Monoclinic Na2TaNbAs4 from first principles

This crystal was modelled from Na2TaNbN4 (C2/m; itself made from NaTaN2 by substitution) by replacing N by As.

PBE: plane-wave DFT (VASP), gave the structure
PET-OMat-S: machine-learned potential, relaxed for itself

Computing times, on virtual CPUs of a shared server
Method | k-points | One run
PBE (VASP) | 10×10×6 | 3.7 min on 8 CPUs
PET-OMat-S | n/a | under 1 s on 1 CPU
One run is the wall time to compute the 8-atom cell from scratch, at fixed geometry with those k-points, plus any analysis of its bands, orbitals and charges, which differs between methods.

The cell's proportions changed by 27% as it relaxed. The density of states is a broadened average over interpolated bands, and can be 20% or more from the value at the Fermi level itself.

The crystal is monoclinic (C2/m). Its primitive cell in POSCAR format:
Na2TaNbAs4
1.0
7.8651 -1.8093 0.3748
7.8651 1.8093 0.3748
-0.8538 0 5.8502
As Na Nb Ta
4 2 1 1
Direct
0.1077 0.1077 0.3684
0.3921 0.3921 0.134
0.6079 0.6079 0.866
0.8923 0.8923 0.6316
0.7495 0.7495 0.2495
0.2505 0.2505 0.7505
0 0 0
0.5 0.5 0.5

Property | Method and value
Formation energy (eV/atom) | PBE gives −0.414, PET-OMat-S gives −0.401
Volume per atom (Å³) | PBE gives 20.96, PET-OMat-S gives 20.84
Bulk modulus (GPa) | PET-OMat-S gives 45
Density of states at E_F (states/eV per atom) | PBE gives 0.35

It has no band gap in PBE, and the states at the Fermi level are mainly Nb d, As p and Ta d.

At 0 K, PET-OMat-S finds no imaginary vibration in a supercell of 64 atoms.